Relaxed structures: Cu2CdGeSe4

Biaxial strain was applied to Cu2CdGeSe4 in the (001) plane. Positive strain is tensile. The atoms and the rest of the lattice relaxed, so that the only stress is the imposed one.

Cu2CdGeSe4 (I-42m), relaxed in PBEsol+U (VASP):
{"group": "I-42m", "cell": {"a": 5.737, "c": 11.021}, "sites": [["Cd", "2a", 0, 0, 0], ["Cu", "4d", 0, 0.5, 0.25], ["Ge", "2b", 0, 0, 0.5], ["Se", "8i", 0.2314, 0.2314, 0.3637]]}

Cu2CdGeSe4 (I-42m), -1.2% biaxial strain in the (001) plane, relaxed in r2SCAN (VASP):
{"group": "I-42m", "cell": {"a": 5.707, "c": 11.264}, "sites": [["Cd", "2a", 0, 0, 0], ["Cu", "4d", 0, 0.5, 0.25], ["Ge", "2b", 0, 0, 0.5], ["Se", "8i", 0.2307, 0.2307, 0.3651]]}

Cu2CdGeSe4 (I-42m), -1.2% biaxial strain in the (001) plane, relaxed in PBEsol+U (VASP):
{"group": "I-42m", "cell": {"a": 5.667, "c": 11.203}, "sites": [["Cd", "2a", 0, 0, 0], ["Cu", "4d", 0, 0.5, 0.25], ["Ge", "2b", 0, 0, 0.5], ["Se", "8i", 0.2317, 0.2317, 0.3643]]}

Cu2CdGeSe4 (I-42m), -2.4% biaxial strain in the (001) plane, relaxed in r2SCAN (VASP):
{"group": "I-42m", "cell": {"a": 5.638, "c": 11.439}, "sites": [["Cd", "2a", 0, 0, 0], ["Cu", "4d", 0, 0.5, 0.25], ["Ge", "2b", 0, 0, 0.5], ["Se", "8i", 0.2312, 0.2312, 0.3656]]}

Cu2CdGeSe4 (I-42m), -2.4% biaxial strain in the (001) plane, relaxed in PBEsol (Quantum ESPRESSO) (doubtful):
{"group": "I-42m", "cell": {"a": 5.597, "c": 11.37}, "sites": [["Cd", "2a", 0, 0, 0], ["Cu", "4d", 0, 0.5, 0.25], ["Ge", "2b", 0, 0, 0.5], ["Se", "8i", 0.2332, 0.2332, 0.3639]]}

Cu2CdGeSe4 (I-42m), -2.4% biaxial strain in the (001) plane, relaxed in PBEsol+U (VASP):
{"group": "I-42m", "cell": {"a": 5.598, "c": 11.38}, "sites": [["Cd", "2a", 0, 0, 0], ["Cu", "4d", 0, 0.5, 0.25], ["Ge", "2b", 0, 0, 0.5], ["Se", "8i", 0.2321, 0.2321, 0.3648]]}

Cu2CdGeSe4 (I-42m), -2.4% biaxial strain in the (001) plane, relaxed in LDA (CP2K):
{"group": "I-42m", "cell": {"a": 5.546, "c": 11.33}, "sites": [["Cd", "2a", 0, 0, 0], ["Cu", "4d", 0, 0.5, 0.25], ["Ge", "2b", 0, 0, 0.5], ["Se", "8i", 0.2328, 0.2328, 0.3645]]}

Cu2CdGeSe4 (I-42m), -3.6% biaxial strain in the (001) plane, relaxed in r2SCAN (VASP):
{"group": "I-42m", "cell": {"a": 5.568, "c": 11.618}, "sites": [["Cd", "2a", 0, 0, 0], ["Cu", "4d", 0, 0.5, 0.25], ["Ge", "2b", 0, 0, 0.5], ["Se", "8i", 0.2316, 0.2316, 0.3661]]}

Cu2CdGeSe4 (I-42m), -3.6% biaxial strain in the (001) plane, relaxed in PBEsol+U (VASP):
{"group": "I-42m", "cell": {"a": 5.53, "c": 11.555}, "sites": [["Cd", "2a", 0, 0, 0], ["Cu", "4d", 0, 0.5, 0.25], ["Ge", "2b", 0, 0, 0.5], ["Se", "8i", 0.2324, 0.2324, 0.3653]]}

Cu2CdGeSe4 (I-42m), -3.6% biaxial strain in the (001) plane, other dimensions held, relaxed in r2SCAN (VASP):
{"group": "I-42m", "cell": {"a": 5.568, "c": 11.087}, "sites": [["Cd", "2a", 0, 0, 0], ["Cu", "4d", 0, 0.5, 0.25], ["Ge", "2b", 0, 0, 0.5], ["Se", "8i", 0.2314, 0.2314, 0.3646]]}

Cu2CdGeSe4 (I-42m), -3.6% biaxial strain in the (001) plane, other dimensions held, relaxed in PBEsol+U (VASP):
{"group": "I-42m", "cell": {"a": 5.53, "c": 11.025}, "sites": [["Cd", "2a", 0, 0, 0], ["Cu", "4d", 0, 0.5, 0.25], ["Ge", "2b", 0, 0, 0.5], ["Se", "8i", 0.2324, 0.2324, 0.3637]]}

Cu2CdGeSe4 (I-42m), -3.6% biaxial strain in the (001) plane, other dimensions held, relaxed in LDA (CP2K):
{"group": "I-42m", "cell": {"a": 5.478, "c": 10.977}, "sites": [["Cd", "2a", 0, 0, 0], ["Cu", "4d", 0, 0.5, 0.25], ["Ge", "2b", 0, 0, 0.5], ["Se", "8i", 0.2327, 0.2327, 0.364]]}
